Crystal record: Hf3Ti6Os4Co (P63/mmc)

The starting structure is that of Hf9Re4Ni (P63/mmc), with Ni replaced by Co, Re replaced by Os, and the Hf on one of its sites replaced by Ti.

Method
VASP relaxed the atoms and the lattice in PBE, with PBE PAW potentials (Ti_pv, Co, Hf_pv, Os), a 520 eV cutoff, Gaussian smearing of 0.1 eV and 4×4×3 k-points along the computed cell's own vectors. The spins are collinear and spin–orbit coupling is left out, so no moment has an orbital part. An atom's moment is the part within a sphere round it, so the atoms' moments needn't add up to the cell's.

Computing times, on virtual CPUs of a shared server
Method | k-points | Work | Runs | Total CPU time
PBE (VASP) | 4×4×3 | 1 cell of 28 atoms, relaxed | 4 | 3.1 h
A total includes any relaxation, mostly from another method's geometry, and further runs for band edges, spin states, other properties or references, whose cells and meshes can differ.

The PBE formation energy is against the pure elements, each relaxed by the same method, and has no fitted corrections. In a test on known compounds, such values lay typically 0.05 eV per atom from measured enthalpies, and over 0.18 in one case of ten. It doesn't show whether the crystal is stable against other compounds.

Structure
The crystal is hexagonal, P63/mmc (No. 194), with a = 8.189 Å, c = 8.277 Å. These and the sites are of the conventional cell, and the computed one has 28 atoms.

Element | Site | Position | Spin moment in PBE (μB)
Ti | 12k | 0.1967, 0.3935, 0.0604 | 0.00
Co | 2c | 1/3, 2/3, 1/4 | 0.00
Hf | 6h | 0.5389, 0.0777, 1/4 | 0.00
Os | 6h | 0.2262, 0.1131, 1/4 | 0.00
Os | 2a | 0, 0, 0 | 0.00

Results
Net spin moment of the 28-atom cell: PBE gives 0.00 μB
Formation energy: PBE gives −0.360 eV/atom
Volume: PBE gives 17.17 Å³ per atom

In PBE the state given has no atom with a moment of 0.1 μB or more, and no gap or one of under 0.1 eV. Its spins started with sizes of 2.5 μB on Co. The crystal was first relaxed from a start with parallel spins, and one other pattern of signs was then tried at that geometry. That ended with much the same moments as the first. An order that wasn't tried may lie lower. The relaxation kept the symmetry of the atoms and their starting spins. Any distortions of under 0.02 Å were then averaged out.